Relaxed structures: MoSiC2

The amount of Cr in MoSiC2 was varied, by putting it in place of one Mo atom in cells of 32 and 16 atoms. In each cell the atoms and the lattice relaxed.

MoSiC2 (P-4m2), relaxed in PBEsol (VASP):
{"group": "P-4m2", "cell": {"a": 3.119, "c": 4.777}, "sites": [["C", "2g", 0, 0.5, 0.7287], ["Mo", "1b", 0.5, 0.5, 0], ["Si", "1d", 0, 0, 0.5]]}

Cr substituting for Mo in MoSiC2 (P-4m2), 12.5% Cr, spin-polarized, relaxed in PBEsol (VASP):
{"group": "I-42m", "cell": {"a": 8.811, "c": 9.485}, "sites": [["C", "8i", 0.1227, 0.1227, 0.8702], ["C", "8i", 0.1244, 0.1244, 0.3626], ["C", "16j", 0.124, 0.3729, 0.6361], ["Cr", "2a", 0, 0, 0], ["Mo", "2b", 0, 0, 0.5], ["Mo", "4c", 0, 0.5, 0], ["Mo", "8i", 0.2494, 0.2494, 0.4986], ["Si", "16j", 0.0008, 0.2485, 0.7539]]}

Cr substituting for Mo in MoSiC2 (P-4m2), 25% Cr, spin-polarized, relaxed in PBEsol (VASP):
{"group": "I-4m2", "cell": {"a": 6.231, "c": 9.426}, "sites": [["C", "8i", 0, 0.2488, 0.1326], ["C", "8i", 0, 0.2502, 0.6363], ["Cr", "2a", 0, 0, 0], ["Mo", "2b", 0, 0, 0.5], ["Mo", "4f", 0, 0.5, 0.0012], ["Si", "8h", 0.2479, 0.2521, 0.25]]}
